Relaxed structures: GeTe

Biaxial strain was applied to a sheet of GeTe in its plane. Positive strain is tensile. Only the atoms relaxed in the strained cells.

A sheet of GeTe, -1% biaxial strain in its plane, relaxed in PBEsol (GPAW):
4
Lattice="4.1727 0 0 0 4.1269 0 0 0 15.8162" pbc="T T F"
Te 2.276 3.095 6.373
Ge 0.309 1.032 6.748
Ge 2.395 3.095 9.069
Te 0.189 1.032 9.443

A sheet of GeTe, -0.5% biaxial strain in its plane, relaxed in PBEsol (GPAW):
4
Lattice="4.1937 0 0 0 4.1477 0 0 0 15.8162" pbc="T T F"
Te 2.276 3.111 6.382
Ge 0.321 1.037 6.742
Ge 2.418 3.111 9.075
Te 0.179 1.037 9.435

A sheet of GeTe, +0.5% biaxial strain in its plane, relaxed in PBEsol (GPAW):
4
Lattice="4.2359 0 0 0 4.1894 0 0 0 15.8162" pbc="T T F"
Te 2.279 3.142 6.397
Ge 0.344 1.047 6.73
Ge 2.462 3.142 9.086
Te 0.161 1.047 9.419

A sheet of GeTe, +1% biaxial strain in its plane, relaxed in PBEsol (GPAW):
4
Lattice="4.257 0 0 0 4.2103 0 0 0 15.8162" pbc="T T F"
Te 2.282 3.158 6.404
Ge 0.355 1.053 6.726
Ge 2.483 3.158 9.091
Te 0.154 1.053 9.412
